Relaxed structures: Rb2MgClBr3

Films of Rb2MgClBr3 with (100) faces were cut to different thicknesses. Each has the bulk's composition, and bare surfaces. Indices refer to the conventional cell of the ordered crystal (Immm). On the tetragonal axes of the simpler crystal in which Cl and Br aren't told apart, (100) is of the type {100}. The in-plane lattice was held at the bulk's, and all atoms relaxed.

Rb2MgClBr3 (Immm), relaxed in r2SCAN+D3(BJ):
{"group": "Immm", "cell": {"a": 4.972, "b": 5.264, "c": 16.989}, "sites": [["Br", "2d", 0, 0.5, 0], ["Br", "4i", 0, 0, 0.1583], ["Cl", "2b", 0, 0.5, 0.5], ["Mg", "2a", 0, 0, 0], ["Rb", "4i", 0, 0, 0.3583]]}

The (100) surface of Rb2MgClBr3 (Immm), 5.0 Å film, relaxed in HSE06:
14
Lattice="17.2067 0 0 0 5.3489 0 0 0 15.4929" pbc="T T F"
Cl 0 0 6.041
Br 8.603 0 6.519
Rb 2.483 2.674 6.645
Rb 14.724 2.674 6.645
Br 6.005 2.674 6.716
Br 11.202 2.674 6.716
Mg 8.603 2.674 7.078
Mg 0 0 8.415
Br 2.599 0 8.777
Rb 6.12 0 8.848
Rb 11.086 0 8.848
Br 14.608 0 8.777
Br 0 2.674 8.974
Cl 8.603 2.674 9.452

The (100) surface of Rb2MgClBr3 (Immm), 5.0 Å film, relaxed in PBEsol:
14
Lattice="16.9106 0 0 0 5.2753 0 0 0 15.4929" pbc="T T F"
Cl 0 0 6.126
Br 8.455 0 6.407
Rb 2.404 2.638 6.72
Br 5.857 2.638 6.679
Br 11.054 2.638 6.679
Rb 14.506 2.638 6.72
Mg 8.455 2.638 6.991
Mg 0 0 8.502
Br 2.598 0 8.814
Rb 6.051 0 8.773
Rb 10.86 0 8.773
Br 14.312 0 8.814
Br 0 2.638 9.086
Cl 8.455 2.638 9.367

The (100) surface of Rb2MgClBr3 (Immm), 5.0 Å film, relaxed in r2SCAN:
14
Lattice="17.1222 0 0 0 5.3102 0 0 0 15.4929" pbc="T T F"
Cl 0 0 6.079
Br 8.561 0 6.471
Rb 2.454 2.655 6.642
Rb 14.668 2.655 6.642
Br 5.949 2.655 6.704
Br 11.174 2.655 6.704
Mg 8.561 2.655 7.033
Mg 0 0 8.46
Br 2.612 0 8.789
Br 14.51 0 8.789
Rb 6.107 0 8.851
Rb 11.015 0 8.851
Br 0 2.655 9.022
Cl 8.561 2.655 9.414

The (100) surface of Rb2MgClBr3 (Immm), 5.0 Å film, relaxed in r2SCAN+D3(BJ):
14
Lattice="16.9835 0 0 0 5.2653 0 0 0 15.4929" pbc="T T F"
Cl 0 0 6.093
Br 8.492 0 6.438
Rb 2.427 2.633 6.633
Rb 14.556 2.633 6.633
Br 5.88 2.633 6.7
Br 11.104 2.633 6.7
Mg 8.492 2.633 7.015
Mg 0 0 8.478
Br 2.612 0 8.793
Br 14.372 0 8.793
Rb 6.064 0 8.86
Rb 10.919 0 8.86
Br 0 2.633 9.055
Cl 8.492 2.633 9.4

The (100) surface of Rb2MgClBr3 (Immm), 7.5 Å film, relaxed in HSE06:
21
Lattice="17.2067 0 0 0 5.3489 0 0 0 17.9859" pbc="T T F"
Br 8.603 0 6.184
Cl 0 0 6.526
Br 5.987 2.674 6.462
Br 11.22 2.674 6.462
Mg 8.603 2.674 6.574
Rb 2.541 2.674 6.67
Rb 14.666 2.674 6.67
Mg 0 0 8.993
Br 2.766 0 8.993
Rb 6.315 0 8.993
Rb 10.891 0 8.993
Br 14.441 0 8.993
Br 0 2.674 8.993
Cl 8.603 2.674 8.993
Rb 2.541 2.674 11.315
Rb 14.666 2.674 11.315
Mg 8.603 2.674 11.412
Cl 0 0 11.46
Br 5.987 2.674 11.524
Br 11.22 2.674 11.524
Br 8.603 0 11.802

The (100) surface of Rb2MgClBr3 (Immm), 7.5 Å film, relaxed in PBEsol:
21
Lattice="16.9106 0 0 0 5.2753 0 0 0 17.9859" pbc="T T F"
Br 8.455 0 6.181
Cl 0 0 6.526
Br 5.843 2.638 6.526
Br 11.067 2.638 6.526
Mg 8.455 2.638 6.583
Rb 2.477 2.638 6.705
Rb 14.433 2.638 6.705
Mg 0 0 8.993
Br 2.73 0 8.993
Rb 6.217 0 8.993
Rb 10.694 0 8.993
Br 14.18 0 8.993
Br 0 2.638 8.993
Cl 8.455 2.638 8.993
Rb 2.477 2.638 11.281
Rb 14.433 2.638 11.281
Mg 8.455 2.638 11.403
Cl 0 0 11.46
Br 5.843 2.638 11.46
Br 11.067 2.638 11.46
Br 8.455 0 11.805

The (100) surface of Rb2MgClBr3 (Immm), 7.5 Å film, relaxed in r2SCAN:
21
Lattice="17.1222 0 0 0 5.3102 0 0 0 17.9859" pbc="T T F"
Br 8.561 0 6.17
Cl 0 0 6.518
Br 5.932 2.655 6.501
Br 11.19 2.655 6.501
Mg 8.561 2.655 6.578
Rb 2.51 2.655 6.667
Rb 14.612 2.655 6.667
Mg 0 0 8.993
Br 2.761 0 8.993
Rb 6.282 0 8.993
Rb 10.841 0 8.993
Br 14.361 0 8.993
Br 0 2.655 8.993
Cl 8.561 2.655 8.993
Rb 2.51 2.655 11.319
Rb 14.612 2.655 11.319
Mg 8.561 2.655 11.408
Cl 0 0 11.468
Br 5.932 2.655 11.485
Br 11.19 2.655 11.485
Br 8.561 0 11.816

The (100) surface of Rb2MgClBr3 (Immm), 7.5 Å film, relaxed in r2SCAN+D3(BJ):
21
Lattice="16.9835 0 0 0 5.2653 0 0 0 17.9859" pbc="T T F"
Br 8.492 0 6.151
Cl 0 0 6.51
Br 5.864 2.633 6.522
Br 11.119 2.633 6.522
Mg 8.492 2.633 6.581
Rb 2.478 2.633 6.658
Rb 14.506 2.633 6.658
Mg 0 0 8.993
Br 2.746 0 8.993
Rb 6.222 0 8.993
Rb 10.761 0 8.993
Br 14.237 0 8.993
Br 0 2.633 8.993
Cl 8.492 2.633 8.993
Rb 2.478 2.633 11.328
Rb 14.506 2.633 11.328
Mg 8.492 2.633 11.404
Cl 0 0 11.476
Br 5.864 2.633 11.464
Br 11.119 2.633 11.464
Br 8.492 0 11.835

The (100) surface of Rb2MgClBr3 (Immm), 10.0 Å film, relaxed in HSE06:
28
Lattice="17.2067 0 0 0 5.3489 0 0 0 20.4788" pbc="T T F"
Cl 0 0 6.308
Br 8.603 0 6.297
Br 6.006 2.674 6.534
Br 11.201 2.674 6.534
Rb 2.524 2.674 6.627
Rb 14.683 2.674 6.627
Mg 8.603 2.674 6.755
Mg 0 0 8.736
Br 2.717 0 8.856
Rb 6.224 0 8.867
Rb 10.982 0 8.867
Br 14.49 0 8.856
Br 0 2.674 8.924
Cl 8.603 2.674 9.178
Cl 0 0 11.301
Br 8.603 0 11.554
Rb 2.379 2.674 11.612
Br 5.887 2.674 11.623
Br 11.32 2.674 11.623
Rb 14.828 2.674 11.612
Mg 8.603 2.674 11.743
Mg 0 0 13.724
Br 2.597 0 13.944
Rb 6.079 0 13.852
Rb 11.127 0 13.852
Br 14.609 0 13.944
Br 0 2.674 14.182
Cl 8.603 2.674 14.17

The (100) surface of Rb2MgClBr3 (Immm), 10.0 Å film, relaxed in PBEsol:
28
Lattice="16.9106 0 0 0 5.2753 0 0 0 20.4788" pbc="T T F"
Cl 0 0 6.338
Br 8.455 0 6.286
Br 5.86 2.638 6.592
Br 11.051 2.638 6.592
Rb 2.46 2.638 6.69
Rb 14.451 2.638 6.69
Mg 8.455 2.638 6.758
Mg 0 0 8.761
Br 2.692 0 8.886
Rb 6.131 0 8.874
Rb 10.78 0 8.874
Br 14.219 0 8.886
Br 0 2.638 8.973
Cl 8.455 2.638 9.174
Cl 0 0 11.305
Br 8.455 0 11.506
Rb 2.325 2.638 11.604
Br 5.763 2.638 11.592
Br 11.147 2.638 11.592
Rb 14.586 2.638 11.604
Mg 8.455 2.638 11.718
Mg 0 0 13.721
Rb 5.996 0 13.788
Rb 10.915 0 13.788
Br 2.596 0 13.886
Br 14.315 0 13.886
Cl 8.455 2.638 14.141
Br 0 2.638 14.192

The (100) surface of Rb2MgClBr3 (Immm), 10.0 Å film, relaxed in r2SCAN:
28
Lattice="17.1222 0 0 0 5.3102 0 0 0 20.4788" pbc="T T F"
Cl 0 0 6.33
Br 8.561 0 6.282
Rb 2.502 2.655 6.636
Br 5.949 2.655 6.564
Br 11.173 2.655 6.564
Rb 14.62 2.655 6.636
Mg 8.561 2.655 6.746
Mg 0 0 8.763
Br 2.721 0 8.888
Rb 6.199 0 8.893
Rb 10.923 0 8.893
Br 14.401 0 8.888
Br 0 2.655 8.941
Cl 8.561 2.655 9.166
Cl 0 0 11.313
Br 8.561 0 11.538
Rb 2.362 2.655 11.585
Br 5.84 2.655 11.59
Br 11.282 2.655 11.59
Rb 14.76 2.655 11.585
Mg 8.561 2.655 11.716
Mg 0 0 13.733
Rb 6.059 0 13.843
Rb 11.063 0 13.843
Br 2.612 0 13.915
Br 14.51 0 13.915
Cl 8.561 2.655 14.149
Br 0 2.655 14.196

The (100) surface of Rb2MgClBr3 (Immm), 10.0 Å film, relaxed in r2SCAN+D3(BJ):
28
Lattice="16.9835 0 0 0 5.2653 0 0 0 20.4788" pbc="T T F"
Cl 0 0 6.335
Br 8.492 0 6.271
Rb 2.475 2.633 6.638
Br 5.878 2.633 6.59
Br 11.105 2.633 6.59
Rb 14.508 2.633 6.638
Mg 8.492 2.633 6.751
Mg 0 0 8.772
Br 2.711 0 8.904
Rb 6.145 0 8.911
Rb 10.838 0 8.911
Br 14.272 0 8.904
Br 0 2.633 8.95
Cl 8.492 2.633 9.164
Cl 0 0 11.315
Br 8.492 0 11.529
Rb 2.347 2.633 11.568
Br 5.78 2.633 11.574
Br 11.203 2.633 11.574
Rb 14.637 2.633 11.568
Mg 8.492 2.633 11.707
Mg 0 0 13.728
Rb 6.016 0 13.841
Rb 10.967 0 13.841
Br 2.613 0 13.889
Br 14.37 0 13.889
Cl 8.492 2.633 14.143
Br 0 2.633 14.208

The (100) surface of Rb2MgClBr3 (Immm), 12.5 Å film, relaxed in HSE06:
35
Lattice="17.2067 0 0 0 5.3489 0 0 0 22.9718" pbc="T T F"
Br 8.603 0 6.153
Br 5.989 2.674 6.427
Br 11.218 2.674 6.427
Cl 0 0 6.452
Mg 8.603 2.674 6.586
Rb 2.512 2.674 6.679
Rb 14.695 2.674 6.679
Rb 6.25 0 8.824
Rb 10.957 0 8.824
Mg 0 0 8.904
Br 2.716 0 8.958
Br 14.491 0 8.958
Br 0 2.674 9.015
Cl 8.603 2.674 9.002
Cl 0 0 11.486
Br 8.603 0 11.486
Rb 2.476 2.674 11.486
Br 5.919 2.674 11.486
Mg 8.603 2.674 11.486
Br 11.287 2.674 11.486
Rb 14.731 2.674 11.486
Br 2.716 0 14.014
Br 14.491 0 14.014
Br 0 2.674 13.957
Cl 8.603 2.674 13.97
Mg 0 0 14.067
Rb 6.25 0 14.148
Rb 10.957 0 14.148
Rb 2.512 2.674 16.293
Rb 14.695 2.674 16.293
Mg 8.603 2.674 16.386
Cl 0 0 16.52
Br 5.989 2.674 16.545
Br 11.218 2.674 16.545
Br 8.603 0 16.819

The (100) surface of Rb2MgClBr3 (Immm), 12.5 Å film, relaxed in PBEsol:
35
Lattice="16.9106 0 0 0 5.2753 0 0 0 22.9718" pbc="T T F"
Br 8.455 0 6.17
Cl 0 0 6.485
Br 5.845 2.638 6.51
Br 11.065 2.638 6.51
Mg 8.455 2.638 6.612
Rb 2.452 2.638 6.75
Rb 14.458 2.638 6.75
Mg 0 0 8.93
Rb 6.156 0 8.857
Rb 10.755 0 8.857
Br 2.694 0 8.993
Br 14.217 0 8.993
Cl 8.455 2.638 9.021
Br 0 2.638 9.058
Cl 0 0 11.486
Br 8.455 0 11.486
Rb 2.426 2.638 11.486
Br 5.792 2.638 11.486
Mg 8.455 2.638 11.486
Br 11.119 2.638 11.486
Rb 14.484 2.638 11.486
Br 0 2.638 13.914
Mg 0 0 14.042
Br 2.694 0 13.979
Br 14.217 0 13.979
Cl 8.455 2.638 13.95
Rb 6.156 0 14.114
Rb 10.755 0 14.114
Rb 2.452 2.638 16.221
Rb 14.458 2.638 16.221
Mg 8.455 2.638 16.36
Cl 0 0 16.486
Br 5.845 2.638 16.462
Br 11.065 2.638 16.462
Br 8.455 0 16.802

The (100) surface of Rb2MgClBr3 (Immm), 12.5 Å film, relaxed in r2SCAN:
35
Lattice="17.1222 0 0 0 5.3102 0 0 0 22.9718" pbc="T T F"
Br 8.561 0 6.156
Cl 0 0 6.461
Br 5.934 2.655 6.473
Br 11.188 2.655 6.473
Mg 8.561 2.655 6.598
Rb 2.488 2.655 6.688
Rb 14.634 2.655 6.688
Mg 0 0 8.916
Rb 6.218 0 8.854
Rb 10.904 0 8.854
Br 2.721 0 8.978
Br 14.401 0 8.978
Br 0 2.655 9.027
Cl 8.561 2.655 9.011
Cl 0 0 11.486
Br 8.561 0 11.486
Rb 2.456 2.655 11.486
Br 5.87 2.655 11.486
Mg 8.561 2.655 11.486
Br 11.252 2.655 11.486
Rb 14.666 2.655 11.486
Br 0 2.655 13.944
Br 2.721 0 13.993
Br 14.401 0 13.993
Cl 8.561 2.655 13.96
Mg 0 0 14.055
Rb 6.218 0 14.117
Rb 10.904 0 14.117
Rb 2.488 2.655 16.284
Rb 14.634 2.655 16.284
Mg 8.561 2.655 16.374
Cl 0 0 16.511
Br 5.934 2.655 16.498
Br 11.188 2.655 16.498
Br 8.561 0 16.816

The (100) surface of Rb2MgClBr3 (Immm), 12.5 Å film, relaxed in r2SCAN+D3(BJ):
35
Lattice="16.9835 0 0 0 5.2653 0 0 0 22.9718" pbc="T T F"
Br 8.492 0 6.153
Cl 0 0 6.475
Br 5.865 2.633 6.509
Br 11.119 2.633 6.509
Mg 8.492 2.633 6.613
Rb 2.461 2.633 6.702
Rb 14.523 2.633 6.702
Mg 0 0 8.934
Rb 6.162 0 8.878
Rb 10.821 0 8.878
Br 2.714 0 9.001
Br 14.27 0 9.001
Br 0 2.633 9.046
Cl 8.492 2.633 9.02
Cl 0 0 11.486
Br 8.492 0 11.486
Rb 2.439 2.633 11.486
Br 5.808 2.633 11.486
Mg 8.492 2.633 11.486
Br 11.175 2.633 11.486
Rb 14.545 2.633 11.486
Br 0 2.633 13.926
Mg 0 0 14.038
Br 2.714 0 13.971
Br 14.27 0 13.971
Cl 8.492 2.633 13.952
Rb 6.162 0 14.094
Rb 10.821 0 14.094
Rb 2.461 2.633 16.27
Rb 14.523 2.633 16.27
Mg 8.492 2.633 16.359
Cl 0 0 16.496
Br 5.865 2.633 16.462
Br 11.119 2.633 16.462
Br 8.492 0 16.819
